LaBC (I4mm)

This crystal was modelled from LaC2 (I4/mmm) by replacing 50% of the C by B in an ordered pattern.

Method
We optimised the atoms and lattice with plane-wave PBEsol in VASP, keeping the symmetry. For comparison we relaxed it with the machine-learned potential PET-OMat-S, r2SCAN (our DFT code) and LDA (GPAW).

Computing times, on virtual CPUs of a shared Intel Xeon (Granite Rapids) server
Method | k-points | One run
PBEsol (VASP) | 13×13×13 | not given
LDA (GPAW) | 13×13×13 | 2.1 min on 2 CPUs
r2SCAN (our DFT code) | 13×13×13 | not given
PET-OMat-S | n/a | under 1 s on 1 CPU
One run is the wall time to compute the 3-atom cell from scratch, at fixed geometry with those k-points, plus any analysis of its bands, orbitals and charges, which differs between methods.

The formation energy's elemental references include diamond-cubic C. The Fermi velocity is from interpolated bands, which at times puts it 10 to 20% too low. The density of states is a broadened average over interpolated bands, and can be 20% or more from the value at the Fermi level itself.

Structure
The crystal is tetragonal (I4mm). Its primitive cell in POSCAR format:
LaBC
1.0
1.988 -1.988 -3.4059
-1.988 1.988 -3.4059
1.988 1.988 3.4059
B C La
1 1 1
Direct
0.5983 0.5983 0
0.393 0.393 0
0.0087 0.0087 0

Properties
Property | PBEsol | PET-OMat-S | r2SCAN | LDA
Formation energy (eV/atom) | 0.210 | 0.103 | n/a | n/a
Volume per atom (Å³) | 17.95 | 18.69 | 19.01 | 17.52
Density of states at E_F (states/eV per atom) | 0.57 | n/a | 0.41 | 0.58
Mean Fermi velocity (10⁵ m/s) | 3.1 | n/a | 2.3 | 3.2

It has no band gap in PBEsol, and the states at the Fermi level are mainly B p and C p. Local-orbital optB88-vdW in the program CP2K disagrees on the formation energy, giving −0.020 eV/atom.

Stability
At 0 K, PET-OMat-S finds it unstable against strain. In PBEsol it is unstable against its elements.